Relaxed structures: Ba2ZrTiO6

In Ba2ZrTiO6, one Ba atom in 6 was replaced by Sr or Y. All runs used one cell of 30 atoms, in which the atoms and the lattice relaxed.

Sr substituting for Ba in Ba2ZrTiO6 (P4mm), 1 in 6, relaxed in LDA:
30
Lattice="-0.0009 4.1172 -5.6656 5.6669 -4.1169 0.0011 -5.666 -4.1142 -5.6643" pbc="T T T"
O -1.374 -2.113 -9.894
Ti 0.001 -6.051 -8.538
O 0.001 -4.248 -8.541
Ti -0.002 -1.916 -8.504
O -0.009 -0.116 -8.462
Ba -2.829 0.027 -8.525
O 1.37 -2.152 -7.159
O -4.29 -2.115 -7.167
O -1.364 -2.146 -7.156
O -1.355 2.011 -7.146
Ba 0.004 -8.202 -5.694
O -2.845 -4.148 -5.693
Ba 0 -4.094 -5.695
Zr -2.821 -2.064 -5.693
Zr 2.824 -2.068 -5.699
O -2.749 -0.032 -5.709
O 2.77 -0.034 -5.692
Sr -0.011 0.16 -5.711
O 4.313 -2.134 -4.257
O 1.347 1.968 -4.256
O 1.37 -6.202 -4.232
O 1.378 -2.163 -4.222
O -1.365 -2.147 -4.226
Ba 2.833 -4.093 -2.865
Ti 0 -1.92 -2.881
O 0.008 -0.117 -2.914
Ba 2.829 0.026 -2.869
O 1.347 -2.128 -1.478
O 4.29 -2.141 -1.504
Zr 2.828 -2.075 -0.034

Y substituting for Ba in Ba2ZrTiO6 (P4mm), 1 in 6, relaxed in LDA (doubtful: the result may have an error that comes from the set-up or the analysis):
30
Lattice="-0.0032 4.1167 -5.6493 5.6661 -4.1066 0.0107 -5.6766 -4.1064 -5.645" pbc="T T T"
O -1.398 -2.068 -9.857
O 0.002 -4.208 -8.567
Ti -0.007 -6.027 -8.52
Ba -2.801 -0.009 -8.485
Ti -0.003 -1.982 -8.406
O -0.024 -0.153 -8.055
O -4.282 -2.053 -7.152
O -1.399 -2.317 -7.139
O 1.404 -2.341 -7.129
O -1.317 2.109 -7.063
Y -0.059 0.623 -5.779
Ba 0.026 -8.109 -5.651
O -2.926 -4.14 -5.654
Ba -0.039 -4.125 -5.676
Zr 2.751 -2.053 -5.663
Zr -2.788 -2.044 -5.665
O -2.375 -0.025 -5.702
O 2.503 -0.031 -5.695
O 4.335 -2.055 -4.312
O 1.286 1.948 -4.323
O 1.37 -6.055 -4.208
O 1.393 -2.356 -4.169
O -1.383 -2.295 -4.162
O 0.002 -0.104 -3.117
Ti -0.01 -1.915 -2.921
Ba 2.809 0.032 -2.863
Ba 2.829 -4.128 -2.836
O 4.269 -2.156 -1.521
O 1.286 -2.065 -1.432
Zr 2.846 -2.058 -0.036
